Relaxed structures: BiSb7Te12

Sheets with different numbers of (0001) layers were taken from layered BiSb7Te12, stacked as in the bulk. Each sheet stands free in vacuum, and its atoms and in-plane lattice relaxed.

BiSb7Te12 (R3m), relaxed in PBE+D3(BJ) (GPAW):
{"group": "R3m", "cell": {"a": 8.556, "c": 29.772}, "sites": [["Bi", "3a", 0, 0, 0.1016], ["Sb", "3a", 0, 0, 0.9017], ["Sb", "9b", 0.0014, 0.5007, 0.1004], ["Sb", "9b", 0.1667, 0.3335, 0.2319], ["Te", "3a", 0, 0, 0.2886], ["Te", "3a", 0, 0, 0.4996], ["Te", "3a", 0, 0, 0.7101], ["Te", "9b", 0.002, 0.501, 0.2905], ["Te", "9b", 0.0049, 0.5024, 0.5009], ["Te", "9b", 0.1701, 0.3402, 0.0424]]}

A sheet of BiSb7Te12 (R3m), 1 layer, relaxed in PBE+D3(BJ) (GPAW):
20
Lattice="8.4777 0 0 -4.2388 7.3419 0 0 0 20.395" pbc="T T F"
Te 0.057 2.48 6.478
Te 4.182 2.48 6.478
Te -2.119 6.118 6.509
Te 2.119 6.053 6.478
Sb 2.119 1.235 8.216
Bi 6.358 1.224 8.235
Sb 0.01 4.889 8.216
Sb 4.229 4.889 8.216
Te -2.119 3.702 10.229
Te 2.119 3.671 10.197
Te -4.212 7.327 10.229
Te -0.026 7.327 10.229
Sb -0.002 2.446 12.17
Sb 4.241 2.446 12.17
Sb 2.119 6.12 12.17
Sb -2.119 6.118 12.25
Te 2.119 1.239 13.91
Te 6.358 1.224 13.885
Te 0.013 4.887 13.91
Te 4.226 4.887 13.91

A sheet of BiSb7Te12 (R3m), 2 layers, relaxed in PBE+D3(BJ) (GPAW):
40
Lattice="8.5071 0 0 -4.2536 7.3674 0 0 0 30.3432" pbc="T T F"
Te 0.058 2.489 6.439
Te 4.196 2.489 6.439
Te 2.127 6.073 6.439
Te -2.127 6.139 6.473
Sb 2.127 1.239 8.164
Bi 6.38 1.228 8.181
Sb 0.01 4.906 8.164
Sb 4.244 4.906 8.164
Te 2.127 3.684 10.147
Te -2.127 3.713 10.182
Te -4.228 7.352 10.182
Te -0.026 7.352 10.182
Sb 0 2.456 12.105
Sb 4.254 2.456 12.105
Sb 2.127 6.14 12.105
Sb -2.127 6.139 12.19
Te 6.38 1.228 13.813
Te 2.127 1.241 13.863
Te 0.011 4.905 13.863
Te 4.242 4.905 13.863
Te 4.298 0.026 16.48
Te 8.463 0.026 16.48
Te 6.38 3.633 16.48
Te 2.127 3.684 16.509
Sb -0.01 2.45 18.224
Sb 4.264 2.45 18.224
Sb 2.127 6.151 18.224
Bi -2.127 6.139 18.261
Te 6.38 1.228 20.193
Te 2.127 1.264 20.226
Te 0.031 4.893 20.226
Te 4.222 4.893 20.226
Sb -2.127 3.685 22.169
Sb -4.252 7.367 22.169
Sb -0.001 7.367 22.169
Sb 2.127 3.684 22.255
Te -0.016 2.447 23.896
Te 4.269 2.447 23.896
Te -2.127 6.139 23.869
Te 2.127 6.158 23.896
